Relaxed structures: WRu2Pt

In WRu2Pt, every Pt atom was replaced by Pd or Ir. Each began in the structure of WRu2Pt, and the atoms and the lattice relaxed within its symmetry.

WRu2Pt (P4/mmm), relaxed in WC (GPAW):
{"group": "P4/mmm", "cell": {"a": 3.889, "c": 3.773}, "sites": [["Pt", "1c", 0.5, 0.5, 0], ["Ru", "2e", 0, 0.5, 0.5], ["W", "1a", 0, 0, 0]]}

WRu2Pt (P4/mmm), relaxed in BEEF-vdW (VASP):
{"group": "P4/mmm", "cell": {"a": 3.936, "c": 3.813}, "sites": [["Pt", "1c", 0.5, 0.5, 0], ["Ru", "2e", 0, 0.5, 0.5], ["W", "1a", 0, 0, 0]]}

WRu2Pt (P4/mmm), relaxed in MS2 (GPAW):
{"group": "P4/mmm", "cell": {"a": 3.877, "c": 3.767}, "sites": [["Pt", "1c", 0.5, 0.5, 0], ["Ru", "2e", 0, 0.5, 0.5], ["W", "1a", 0, 0, 0]]}

WRu2Pd (P4/mmm), relaxed in PBEsol (our DFT code):
{"group": "P4/mmm", "cell": {"a": 3.883, "c": 3.728}, "sites": [["Pd", "1c", 0.5, 0.5, 0], ["Ru", "2e", 0, 0.5, 0.5], ["W", "1a", 0, 0, 0]]}

WRu2Pd (P4/mmm), relaxed in MS2 (GPAW):
{"group": "P4/mmm", "cell": {"a": 3.886, "c": 3.728}, "sites": [["Pd", "1c", 0.5, 0.5, 0], ["Ru", "2e", 0, 0.5, 0.5], ["W", "1a", 0, 0, 0]]}

WRu2Ir (P4/mmm), relaxed in r2SCAN (our DFT code):
{"group": "P4/mmm", "cell": {"a": 3.847, "c": 3.836}, "sites": [["Ir", "1c", 0.5, 0.5, 0], ["Ru", "2e", 0, 0.5, 0.5], ["W", "1a", 0, 0, 0]]}

WRu2Ir (P4/mmm), relaxed in PBEsol (our DFT code):
{"group": "P4/mmm", "cell": {"a": 3.834, "c": 3.817}, "sites": [["Ir", "1c", 0.5, 0.5, 0], ["Ru", "2e", 0, 0.5, 0.5], ["W", "1a", 0, 0, 0]]}

WRu2Ir (P4/mmm), relaxed in WC (GPAW):
{"group": "P4/mmm", "cell": {"a": 3.841, "c": 3.824}, "sites": [["Ir", "1c", 0.5, 0.5, 0], ["Ru", "2e", 0, 0.5, 0.5], ["W", "1a", 0, 0, 0]]}

WRu2Ir (P4/mmm), relaxed in BEEF-vdW (VASP):
{"group": "P4/mmm", "cell": {"a": 3.882, "c": 3.869}, "sites": [["Ir", "1c", 0.5, 0.5, 0], ["Ru", "2e", 0, 0.5, 0.5], ["W", "1a", 0, 0, 0]]}

WRu2Ir (P4/mmm), relaxed in MS2 (GPAW):
{"group": "P4/mmm", "cell": {"a": 3.831, "c": 3.815}, "sites": [["Ir", "1c", 0.5, 0.5, 0], ["Ru", "2e", 0, 0.5, 0.5], ["W", "1a", 0, 0, 0]]}
